Relaxed structures: BaCoNiP2

The outermost plane of Ba on both faces of a (100) film of BaCoNiP2 was replaced by Ca, Sr or Eu. The film has 20 atoms in its cell. They relaxed, at the in-plane lattice that an earlier step gave it.

A (100) film of BaCoNiP2, about 8 Å thick, relaxed in PBEsol:
20
Lattice="12.1162 0 0 0 3.7899 0 0 0 18.6766" pbc="T T F"
P 2.608 1.895 6.333
P 9.737 1.895 6.39
Ba 5.943 1.895 6.544
Ni 8.869 0 6.794
Co 3.316 0 6.908
Ba 0.017 0 7.652
Co 8.839 1.895 8.424
P 7.68 0 8.575
Ni 3.161 1.895 8.557
P 4.353 0 8.75
P 10.411 1.895 9.927
Ni 9.219 0 10.12
P 1.622 1.895 10.102
Co 2.781 0 10.253
Ba 6.075 1.895 11.025
Co 9.374 1.895 11.768
Ni 2.811 1.895 11.882
Ba 12.001 0 12.133
P 3.679 0 12.287
P 8.667 0 12.344

A (100) film of BaCoNiP2, about 8 Å thick, relaxed in r2SCAN:
20
Lattice="12.1162 0 0 0 3.7899 0 0 0 18.6766" pbc="T T F"
P 2.619 1.895 6.276
P 9.703 1.895 6.33
Ba 5.968 1.895 6.464
Ni 8.859 0 6.764
Co 3.306 0 6.872
Ba 0.017 0 7.629
Co 8.87 1.895 8.408
Ni 3.144 1.895 8.531
P 7.707 0 8.563
P 4.331 0 8.715
P 10.389 1.895 9.962
Ni 9.202 0 10.146
P 1.649 1.895 10.114
Co 2.812 0 10.269
Ba 6.075 1.895 11.047
Co 9.365 1.895 11.804
Ni 2.801 1.895 11.912
Ba 12.026 0 12.213
P 3.645 0 12.346
P 8.677 0 12.4

A (100) film of BaCoNiP2, about 8 Å thick, with Ca for the outermost Ba, relaxed in PBEsol:
20
Lattice="12.1162 0 0 0 3.7899 0 0 0 19.0105" pbc="T T F"
P 9.818 1.895 6.519
P 2.81 1.895 6.586
Ni 8.893 0 6.852
Co 3.418 0 7.23
Ca 5.749 1.895 7.205
Ba 0.045 0 7.728
Co 8.736 1.895 8.453
P 7.607 0 8.588
Ni 3.125 1.895 8.871
P 4.321 0 9.132
P 10.38 1.895 9.878
Ni 9.183 0 10.14
P 1.549 1.895 10.422
Co 2.678 0 10.558
Ba 6.103 1.895 11.283
Ca 11.807 0 11.806
Co 9.477 1.895 11.781
Ni 2.835 1.895 12.159
P 8.868 0 12.425
P 3.76 0 12.491

A (100) film of BaCoNiP2, about 8 Å thick, with Ca for the outermost Ba, relaxed in r2SCAN:
20
Lattice="12.1162 0 0 0 3.7899 0 0 0 19.0105" pbc="T T F"
P 9.71 1.895 6.444
P 2.853 1.895 6.517
Ni 8.814 0 6.832
Ca 5.815 1.895 7.14
Co 3.446 0 7.179
Ba 0.019 0 7.674
Co 8.775 1.895 8.463
P 7.633 0 8.628
Ni 3.136 1.895 8.824
P 4.322 0 9.088
P 10.381 1.895 9.923
Ni 9.194 0 10.187
P 1.575 1.895 10.383
Co 2.716 0 10.547
Ba 6.077 1.895 11.336
Co 9.504 1.895 11.832
Ca 11.873 0 11.871
Ni 2.756 1.895 12.178
P 8.911 0 12.494
P 3.652 0 12.567

A (100) film of BaCoNiP2, about 8 Å thick, with Sr for the outermost Ba, relaxed in PBEsol:
20
Lattice="12.1162 0 0 0 3.7899 0 0 0 19.0105" pbc="T T F"
P 2.762 1.895 6.467
P 9.662 1.895 6.564
Sr 5.938 1.895 6.908
Ni 8.785 0 6.978
Co 3.412 0 7.086
Ba 12.112 0 7.766
Co 8.793 1.895 8.605
Ni 3.176 1.895 8.724
P 7.635 0 8.788
P 4.364 0 8.97
P 10.422 1.895 10.04
P 1.577 1.895 10.223
Ni 9.234 0 10.287
Co 2.735 0 10.406
Ba 6.054 1.895 11.245
Co 9.47 1.895 11.924
Ni 2.727 1.895 12.033
Sr 11.996 0 12.102
P 3.603 0 12.447
P 8.82 0 12.543

A (100) film of BaCoNiP2, about 8 Å thick, with Sr for the outermost Ba, relaxed in r2SCAN:
20
Lattice="12.1162 0 0 0 3.7899 0 0 0 19.0105" pbc="T T F"
P 2.772 1.895 6.423
P 9.619 1.895 6.495
Ni 8.769 0 6.94
Sr 5.961 1.895 6.853
Co 3.406 0 7.059
Ba 0.003 0 7.733
Co 8.825 1.895 8.582
Ni 3.162 1.895 8.705
P 7.663 0 8.769
P 4.345 0 8.943
P 10.403 1.895 10.067
P 1.604 1.895 10.242
Ni 9.22 0 10.305
Co 2.767 0 10.429
Ba 6.061 1.895 11.278
Co 9.464 1.895 11.952
Ni 2.711 1.895 12.071
Sr 12.019 0 12.158
P 3.56 0 12.516
P 8.83 0 12.588

A (100) film of BaCoNiP2, about 8 Å thick, with Eu for the outermost Ba, spin-polarized, relaxed in PBEsol:
20
Lattice="12.1162 0 0 0 3.7899 0 0 0 19.0105" pbc="T T F"
P 9.772 1.895 6.516
P 2.773 1.895 6.562
Ni 8.87 0 6.879
Co 3.409 0 7.187
Eu 5.806 1.895 7.173
Ba 0.03 0 7.713
Co 8.764 1.895 8.493
P 7.618 0 8.629
Ni 3.136 1.895 8.834
P 4.344 0 9.079
P 10.402 1.895 9.931
Ni 9.194 0 10.176
P 1.56 1.895 10.382
Co 2.706 0 10.517
Ba 6.089 1.895 11.298
Eu 11.864 0 11.838
Co 9.467 1.895 11.824
Ni 2.811 1.895 12.132
P 8.831 0 12.449
P 3.714 0 12.494

A (100) film of BaCoNiP2, about 8 Å thick, with Eu for the outermost Ba, spin-polarized, relaxed in r2SCAN:
20
Lattice="12.1162 0 0 0 3.7899 0 0 0 19.0105" pbc="T T F"
P 2.806 1.895 6.44
P 9.644 1.895 6.465
Ni 8.772 0 6.886
Eu 5.908 1.895 7.039
Co 3.438 0 7.074
Ba 0.003 0 7.703
Co 8.802 1.895 8.529
P 7.66 0 8.726
Ni 3.158 1.895 8.722
P 4.332 0 8.981
P 10.39 1.895 10.029
Ni 9.216 0 10.289
P 1.602 1.895 10.284
Co 2.743 0 10.481
Ba 6.061 1.895 11.308
Co 9.496 1.895 11.937
Eu 11.966 0 11.972
Ni 2.713 1.895 12.124
P 3.586 0 12.545
P 8.864 0 12.57
